Relaxed structures: RuCoNi2Si8

In RuCoNi2Si8, every Ni atom was replaced by Pd, Ir or Pt. Each began in the structure of RuCoNi2Si8, and the atoms and the lattice relaxed within its symmetry.

RuCoPt2Si8 (P4mm), held on the lattice of RuCoNi2Si8, relaxed in PBEsol (VASP):
{"group": "P4mm", "cell": {"a": 3.798, "c": 11.027}, "sites": [["Co", "1a", 0, 0, 0.9996], ["Pt", "1a", 0, 0, 0.4998], ["Pt", "1b", 0.5, 0.5, 0.7599], ["Ru", "1b", 0.5, 0.5, 0.2415], ["Si", "2c", 0, 0.5, 0.1141], ["Si", "2c", 0, 0.5, 0.3636], ["Si", "2c", 0, 0.5, 0.6288], ["Si", "2c", 0, 0.5, 0.8931]]}
